Crystal record: AgCuAl3 (P2/m)

The starting structure is that of Cu2Al3 (P-3m1), with 1/2 of the Cu replaced by Ag in one ordered arrangement.

How was it computed?
We optimised the atoms and lattice with plane-wave PBEsol in GPAW, keeping the symmetry. For comparison we relaxed it with the machine-learned potential PET-OMat-S.

Computing times, on virtual CPUs of a shared server
Method | k-points | One run
PBEsol (GPAW) | 6×8×4 | 2.3 min on 4 CPUs
PET-OMat-S | n/a | under 1 s on 1 CPU
One run is the wall time to compute the 10-atom cell from scratch, at fixed geometry with those k-points, plus any analysis of its bands, orbitals and charges, which differs between methods.

The density of states is a broadened average over interpolated bands, and can be 20% or more from the value at the Fermi level itself.

Where are the atoms?
The crystal is monoclinic (P2/m). Its primitive cell in extended XYZ format, in Å:
10
Lattice="5.2815 0 0.1238 0 -4.1053 0 1.0938 0 -7.4241" pbc="T T T"
Al 0 0 0
Al 4.476 0 -5.06
Al 2.954 -2.053 -6.25
Al 0.547 -2.053 -3.712
Al 3.421 -2.053 -1.051
Al 1.9 0 -2.241
Cu 5.52 -2.053 -6.138
Cu 0.855 -2.053 -1.162
Ag 1.918 0 -4.914
Ag 4.457 0 -2.386

What is known of its stability?
At 0 K, PET-OMat-S finds no imaginary vibration in a supercell of 40 atoms.

What does the calculation predict?
Method | Formation energy (eV/atom) | Volume per atom (Å³) | Bulk modulus (GPa) | Density of states at E_F (states/eV per atom)
PBEsol | −0.064 | 16.15 | n/a | 0.27
PET-OMat-S | −0.060 | 16.52 | 84 | n/a

It has no band gap in PBEsol. The force field EAM has no result, as it relaxes the parent to another structure.